Crystal record: Cd3ZnS3Te (P3m1)

The starting structure is that of CdS (P6_3mc), with 1/4 of the S replaced by Te and 1/4 of the Cd replaced by Zn in one ordered arrangement.

How was it computed?
r2SCAN: meta-GGA DFT (VASP), gave the structure
HSE06: hybrid DFT (VASP), at the r2SCAN geometry

Computing times, on virtual CPUs of a shared AMD EPYC server
Method | k-points | One run
r2SCAN (VASP) | 7×7×2 | not given
r2SCAN (GPAW) | 7×7×2 | 4.7 min on 6 CPUs
CAM-B3LYP (VASP) | 4×4×1 | not given
HSE06 (VASP) | 4×4×1 | not given
One run is the wall time to compute the 8-atom cell from scratch, at fixed geometry with those k-points, plus any analysis of its bands, orbitals and charges, which differs between methods.

Spin-orbit coupling is left out of the properties listed below, though the crystal holds Te. The formation energy's elemental references include the S8 molecule.

Where are the atoms?
{"space_group": "P3m1 (No. 156)", "abc_angstrom": [4.178, 4.178, 13.837], "angles": [90, 90, 120], "sites": [["S", "1c", 0.6667, 0.3333, 0.4205], ["S", "1b", 0.3333, 0.6667, 0.1765], ["S", "1c", 0.6667, 0.3333, 0.9636], ["Zn", "1b", 0.3333, 0.6667, 0.0082], ["Cd", "1c", 0.6667, 0.3333, 0.2366], ["Cd", "1c", 0.6667, 0.3333, 0.7808], ["Cd", "1b", 0.3333, 0.6667, 0.4822], ["Te", "1b", 0.3333, 0.6667, 0.6856]]}

What is known of its stability?
At 0 K, PBEsol in the program VASP finds no imaginary vibration at the zone centre, though the machine-learned potential SevenNet-0+D3(BJ) finds a vibration that is very soft or unstable.

What does the calculation predict?
Property | r2SCAN | HSE06
Band gap (eV) | 0.18 | 0.64
Formation energy (eV/atom) | −0.700 | n/a
Volume per atom (Å³) | 26.15 | n/a

The r2SCAN gap is so narrow that the bands may be crossed or inverted. CAM-B3LYP typically makes a semiconductor's gap 2.5 eV too wide. The hybrid CAM-B3LYP in the program VASP disagrees on the band gap, giving 3.15 eV. N12 in the program VASP disagrees on the formation energy, giving −0.481 eV/atom.